Relaxed structures: SnSi3Ge4

One point defect at a time was put into SnSi3Ge4: Sn vacancy; Sn-on-Si antisite. The perfect cell has 32 atoms. Its lattice was held, and the atoms relaxed.

SnSi3Ge4 (P-43m), relaxed in LAK (VASP):
{"group": "P-43m", "cell": {"a": 5.772}, "sites": [["Ge", "4e", 0.2614, 0.2614, 0.7386], ["Si", "3c", 0, 0.5, 0.5], ["Sn", "1a", 0, 0, 0]]}

A neutral Sn vacancy in SnSi3Ge4 (P-43m), 32-atom cell, relaxed in r2SCAN (our DFT code):
{"group": "I-43m", "cell": {"a": 11.373}, "sites": [["Ge", "8c", 0.1175, 0.1175, 0.8825], ["Ge", "24g", 0.1309, 0.3672, 0.6328], ["Si", "24g", 0.0012, 0.246, 0.246], ["Sn", "6b", 0, 0, 0.5]]}

A neutral Sn vacancy in SnSi3Ge4 (P-43m), 32-atom cell, relaxed in PBEsol (our DFT code):
{"group": "I-43m", "cell": {"a": 11.356}, "sites": [["Ge", "8c", 0.1141, 0.1141, 0.8859], ["Ge", "24g", 0.131, 0.3666, 0.6334], ["Si", "24g", 0.0011, 0.2452, 0.2452], ["Sn", "6b", 0, 0, 0.5]]}

A neutral Sn vacancy in SnSi3Ge4 (P-43m), 32-atom cell, relaxed in LAK (VASP):
{"group": "I-43m", "cell": {"a": 11.543}, "sites": [["Ge", "8c", 0.1198, 0.1198, 0.8802], ["Ge", "24g", 0.1309, 0.3674, 0.6326], ["Si", "24g", 0.0015, 0.2466, 0.2466], ["Sn", "6b", 0, 0, 0.5]]}

A neutral Sn-on-Si antisite in SnSi3Ge4 (P-43m), 32-atom cell, relaxed in r2SCAN (our DFT code):
{"group": "I-42m", "cell": {"a": 11.373, "c": 11.373}, "sites": [["Ge", "8i", 0.1184, 0.1184, 0.3699], ["Ge", "8i", 0.1276, 0.1276, 0.8592], ["Ge", "16j", 0.1172, 0.3803, 0.1294], ["Si", "2b", 0, 0, 0.5], ["Si", "4c", 0, 0.5, 0], ["Si", "16j", 0.0006, 0.2525, 0.7466], ["Sn", "2a", 0, 0, 0], ["Sn", "8i", 0.2484, 0.2484, 0.5004]]}

A neutral Sn-on-Si antisite in SnSi3Ge4 (P-43m), 32-atom cell, relaxed in PBEsol (our DFT code):
{"group": "I-42m", "cell": {"a": 11.356, "c": 11.356}, "sites": [["Ge", "8i", 0.1182, 0.1182, 0.3697], ["Ge", "8i", 0.1277, 0.1277, 0.859], ["Ge", "16j", 0.117, 0.3804, 0.1296], ["Si", "2b", 0, 0, 0.5], ["Si", "4c", 0, 0.5, 0], ["Si", "16j", 0.0005, 0.2525, 0.7465], ["Sn", "2a", 0, 0, 0], ["Sn", "8i", 0.2483, 0.2483, 0.5006]]}

A neutral Sn-on-Si antisite in SnSi3Ge4 (P-43m), 32-atom cell, relaxed in LAK (VASP):
{"group": "I-42m", "cell": {"a": 11.543, "c": 11.543}, "sites": [["Ge", "8i", 0.1184, 0.1184, 0.3699], ["Ge", "8i", 0.1277, 0.1277, 0.8589], ["Ge", "16j", 0.1172, 0.3804, 0.1294], ["Si", "2b", 0, 0, 0.5], ["Si", "4c", 0, 0.5, 0], ["Si", "16j", 0.0008, 0.2525, 0.7466], ["Sn", "2a", 0, 0, 0], ["Sn", "8i", 0.2484, 0.2484, 0.5002]]}
